Relaxed structures: NbN

The crystal structure of NbN was changed from wurtzite to zinc blende or WC type. The composition was held, and the atoms and the lattice relaxed within each structure's symmetry.

NbN (P63mc), unstable to distortion according to a learned potential, relaxed in LDA (GPAW):
{"group": "P6_3mc", "cell": {"a": 3.129, "c": 5.899}, "sites": [["N", "2b", "1/3", "2/3", 0.3578], ["Nb", "2b", "1/3", "2/3", 0.0272]]}

NbN (F-43m), relaxed in LDA (GPAW):
{"group": "F-43m", "cell": {"a": 4.674}, "sites": [["N", "4d", 0.25, 0.25, 0.75], ["Nb", "4a", 0, 0, 0]]}

NbN (P-6m2), relaxed in LDA (GPAW):
{"group": "P-6m2", "cell": {"a": 2.91, "c": 2.829}, "sites": [["N", "1a", 0, 0, 0], ["Nb", "1d", "1/3", "2/3", 0.5]]}
